Relaxed structures: SrAuSi3

Films of SrAuSi3 with (100) faces were cut to different thicknesses. Each has the bulk's composition, and bare surfaces. Indices refer to the conventional cell of the ordered crystal (I4mm). The in-plane lattice was held at the bulk's, and all atoms relaxed.

The (100) surface of SrAuSi3 (I4mm), 4.5 Å film, relaxed in PBE (VASP):
10
Lattice="4.4502 0 0 0 9.9628 0 0 0 15.2251" pbc="T T F"
Si 0 7.581 6.304
Sr 2.225 4.965 6.398
Si 0 2.519 6.486
Si 2.225 8.743 6.594
Au 2.225 1.323 6.709
Au 0 6.304 8.516
Si 0 3.762 8.631
Si 2.225 7.5 8.739
Sr 0 9.947 8.827
Si 2.225 2.6 8.921

The (100) surface of SrAuSi3 (I4mm), 6.7 Å film, relaxed in PBE (VASP):
15
Lattice="4.4502 0 0 0 9.9628 0 0 0 17.4502" pbc="T T F"
Si 0 7.521 6.412
Sr 2.225 5.021 6.498
Si 2.225 8.735 6.534
Si 0 2.513 6.589
Au 2.225 1.269 6.659
Si 2.225 2.646 8.725
Si 0 3.802 8.725
Au 0 6.341 8.725
Si 2.225 7.533 8.725
Sr 0 9.936 8.725
Au 2.225 1.269 10.791
Si 0 2.513 10.861
Si 2.225 8.735 10.916
Sr 2.225 5.021 10.952
Si 0 7.521 11.038

The (100) surface of SrAuSi3 (I4mm), 8.9 Å film, relaxed in PBE (VASP):
20
Lattice="4.4502 0 0 0 9.9628 0 0 0 19.6754" pbc="T T F"
Si 0 7.479 6.399
Sr 2.225 5.055 6.557
Si 2.225 8.69 6.595
Au 2.225 1.212 6.697
Si 0 2.471 6.732
Si 2.225 2.633 8.694
Si 0 3.865 8.734
Au 0 6.378 8.773
Si 2.225 7.546 8.767
Sr 0 9.915 8.78
Au 2.225 1.397 10.903
Si 0 2.565 10.908
Sr 2.225 4.933 10.896
Si 2.225 8.847 10.941
Si 0 7.614 10.981
Si 2.225 7.452 12.943
Au 0 6.193 12.978
Sr 0 0.074 13.119
Si 0 3.709 13.081
Si 2.225 2.497 13.276
